Relaxed structures: LaIrSiN

In LaIrSiN, one Ir atom in 8 was replaced by Sb, Pb or Bi. All runs used one cell of 32 atoms, in which the atoms and the lattice relaxed.

LaIrSiN (P4/nmm), relaxed in r2SCAN+rVV10:
{"group": "P4/nmm", "origin": 2, "cell": {"a": 4.004, "c": 8.206}, "sites": [["Ir", "2a", 0.25, 0.75, 0], ["La", "2c", 0.25, 0.25, 0.3383], ["N", "2c", 0.25, 0.25, 0.6339], ["Si", "2c", 0.25, 0.25, 0.8466]]}

Sb substituting for Ir in LaIrSiN (P4/nmm), 1 in 8, relaxed in r2SCAN:
{"group": "I-4m2", "cell": {"a": 8.025, "c": 16.697}, "sites": [["Ir", "2b", 0, 0, 0.5], ["Ir", "4f", 0, 0.5, 0.5028], ["Ir", "8g", 0.2484, 0.2484, 0], ["La", "8i", 0, 0.2419, 0.3285], ["La", "8i", 0, 0.2497, 0.83], ["N", "8i", 0, 0.2455, 0.184], ["N", "8i", 0, 0.2455, 0.6839], ["Sb", "2a", 0, 0, 0], ["Si", "8i", 0, 0.2495, 0.5786], ["Si", "8i", 0, 0.2738, 0.0817]]}

Sb substituting for Ir in LaIrSiN (P4/nmm), 1 in 8, relaxed in PBEsol:
{"group": "I-4m2", "cell": {"a": 7.956, "c": 16.651}, "sites": [["Ir", "2b", 0, 0, 0.5], ["Ir", "4f", 0, 0.5, 0.5035], ["Ir", "8g", 0.2483, 0.2483, 0], ["La", "8i", 0, 0.2416, 0.3284], ["La", "8i", 0, 0.2492, 0.83], ["N", "8i", 0, 0.2444, 0.1853], ["N", "8i", 0, 0.2452, 0.6852], ["Sb", "2a", 0, 0, 0], ["Si", "8i", 0, 0.2492, 0.5796], ["Si", "8i", 0, 0.2746, 0.0827]]}

Sb substituting for Ir in LaIrSiN (P4/nmm), 1 in 8, relaxed in r2SCAN+rVV10:
{"group": "I-4m2", "cell": {"a": 7.995, "c": 16.678}, "sites": [["Ir", "2b", 0, 0, 0.5], ["Ir", "4f", 0, 0.5, 0.5028], ["Ir", "8g", 0.2482, 0.2482, 0], ["La", "8i", 0, 0.2421, 0.3286], ["La", "8i", 0, 0.25, 0.83], ["N", "8i", 0, 0.2453, 0.1843], ["N", "8i", 0, 0.2462, 0.6841], ["Sb", "2a", 0, 0, 0], ["Si", "8i", 0, 0.2495, 0.5787], ["Si", "8i", 0, 0.2737, 0.082]]}

Sb substituting for Ir in LaIrSiN (P4/nmm), 1 in 8, relaxed in HSE06:
{"group": "I-4m2", "cell": {"a": 7.983, "c": 16.66}, "sites": [["Ir", "2b", 0, 0, 0.5], ["Ir", "4f", 0, 0.5, 0.5026], ["Ir", "8g", 0.2481, 0.2481, 0], ["La", "8i", 0, 0.241, 0.3289], ["La", "8i", 0, 0.2494, 0.8305], ["N", "8i", 0, 0.2435, 0.1843], ["N", "8i", 0, 0.2443, 0.6842], ["Sb", "2a", 0, 0, 0], ["Si", "8i", 0, 0.2503, 0.5789], ["Si", "8i", 0, 0.2747, 0.0823]]}

Pb substituting for Ir in LaIrSiN (P4/nmm), 1 in 8, relaxed in r2SCAN:
{"group": "I-4m2", "cell": {"a": 8.051, "c": 16.702}, "sites": [["Ir", "2b", 0, 0, 0.5], ["Ir", "4f", 0, 0.5, 0.5029], ["Ir", "8g", 0.2495, 0.2495, 0.5], ["La", "8i", 0, 0.2429, 0.3283], ["La", "8i", 0, 0.251, 0.8296], ["N", "8i", 0, 0.2463, 0.6839], ["N", "8i", 0, 0.2499, 0.1845], ["Pb", "2a", 0, 0, 0], ["Si", "8i", 0, 0.2496, 0.5785], ["Si", "8i", 0, 0.275, 0.082]]}

Pb substituting for Ir in LaIrSiN (P4/nmm), 1 in 8, relaxed in PBEsol:
{"group": "I-4m2", "cell": {"a": 7.969, "c": 16.694}, "sites": [["Ir", "2b", 0, 0, 0.5], ["Ir", "4f", 0, 0.5, 0.5038], ["Ir", "8g", 0.25, 0.25, 0], ["La", "8i", 0, 0.2424, 0.3281], ["La", "8i", 0, 0.2507, 0.8293], ["N", "8i", 0, 0.2459, 0.6851], ["N", "8i", 0, 0.2491, 0.1857], ["Pb", "2a", 0, 0, 0], ["Si", "8i", 0, 0.2495, 0.5796], ["Si", "8i", 0, 0.2766, 0.0831]]}

Pb substituting for Ir in LaIrSiN (P4/nmm), 1 in 8, relaxed in r2SCAN+rVV10:
{"group": "I-4m2", "cell": {"a": 8.013, "c": 16.705}, "sites": [["Ir", "2b", 0, 0, 0.5], ["Ir", "4f", 0, 0.5, 0.5032], ["Ir", "8g", 0.2498, 0.2498, 0.5], ["La", "8i", 0, 0.2428, 0.3282], ["La", "8i", 0, 0.2509, 0.8296], ["N", "8i", 0, 0.246, 0.6841], ["N", "8i", 0, 0.2497, 0.1847], ["Pb", "2a", 0, 0, 0], ["Si", "8i", 0, 0.2499, 0.5788], ["Si", "8i", 0, 0.2756, 0.0823]]}

Pb substituting for Ir in LaIrSiN (P4/nmm), 1 in 8, relaxed in HSE06:
{"group": "I-4m2", "cell": {"a": 8.015, "c": 16.652}, "sites": [["Ir", "2b", 0, 0, 0.5], ["Ir", "4f", 0, 0.5, 0.5027], ["Ir", "8g", 0.2497, 0.2497, 0.5], ["La", "8i", 0, 0.2424, 0.3287], ["La", "8i", 0, 0.2506, 0.83], ["N", "8i", 0, 0.2454, 0.684], ["N", "8i", 0, 0.2487, 0.1847], ["Pb", "2a", 0, 0, 0], ["Si", "8i", 0, 0.25, 0.5787], ["Si", "8i", 0, 0.2752, 0.0823]]}

Bi substituting for Ir in LaIrSiN (P4/nmm), 1 in 8, relaxed in r2SCAN:
{"group": "I-4m2", "cell": {"a": 8.068, "c": 16.693}, "sites": [["Bi", "2a", 0, 0, 0], ["Ir", "2b", 0, 0, 0.5], ["Ir", "4f", 0, 0.5, 0.5045], ["Ir", "8g", 0.2487, 0.2487, 0.5], ["La", "8i", 0, 0.241, 0.3279], ["La", "8i", 0, 0.2498, 0.8301], ["N", "8i", 0, 0.2436, 0.6846], ["N", "8i", 0, 0.2473, 0.1837], ["Si", "8i", 0, 0.2489, 0.5792], ["Si", "8i", 0, 0.2795, 0.0818]]}

Bi substituting for Ir in LaIrSiN (P4/nmm), 1 in 8, relaxed in PBEsol:
{"group": "I-4m2", "cell": {"a": 7.992, "c": 16.662}, "sites": [["Bi", "2a", 0, 0, 0], ["Ir", "2b", 0, 0, 0.5], ["Ir", "4f", 0, 0.5, 0.5053], ["Ir", "8g", 0.2491, 0.2491, 0.5], ["La", "8i", 0, 0.2408, 0.3278], ["La", "8i", 0, 0.2495, 0.8301], ["N", "8i", 0, 0.2435, 0.6858], ["N", "8i", 0, 0.2463, 0.185], ["Si", "8i", 0, 0.2484, 0.5802], ["Si", "8i", 0, 0.2804, 0.0828]]}

Bi substituting for Ir in LaIrSiN (P4/nmm), 1 in 8, relaxed in r2SCAN+rVV10:
{"group": "I-4m2", "cell": {"a": 8.037, "c": 16.67}, "sites": [["Bi", "2a", 0, 0, 0], ["Ir", "2b", 0, 0, 0.5], ["Ir", "4f", 0, 0.5, 0.5044], ["Ir", "8g", 0.2489, 0.2489, 0.5], ["La", "8i", 0, 0.2412, 0.328], ["La", "8i", 0, 0.25, 0.8301], ["N", "8i", 0, 0.2444, 0.6847], ["N", "8i", 0, 0.2471, 0.184], ["Si", "8i", 0, 0.2487, 0.5793], ["Si", "8i", 0, 0.2791, 0.082]]}

Bi substituting for Ir in LaIrSiN (P4/nmm), 1 in 8, relaxed in HSE06:
{"group": "I-4m2", "cell": {"a": 8.018, "c": 16.67}, "sites": [["Bi", "2a", 0, 0, 0], ["Ir", "2b", 0, 0, 0.5], ["Ir", "4f", 0, 0.5, 0.504], ["Ir", "8g", 0.2494, 0.2494, 0.5], ["La", "8i", 0, 0.2401, 0.3283], ["La", "8i", 0, 0.2494, 0.8305], ["N", "8i", 0, 0.2426, 0.6847], ["N", "8i", 0, 0.2453, 0.1842], ["Si", "8i", 0, 0.2498, 0.5794], ["Si", "8i", 0, 0.2801, 0.0826]]}
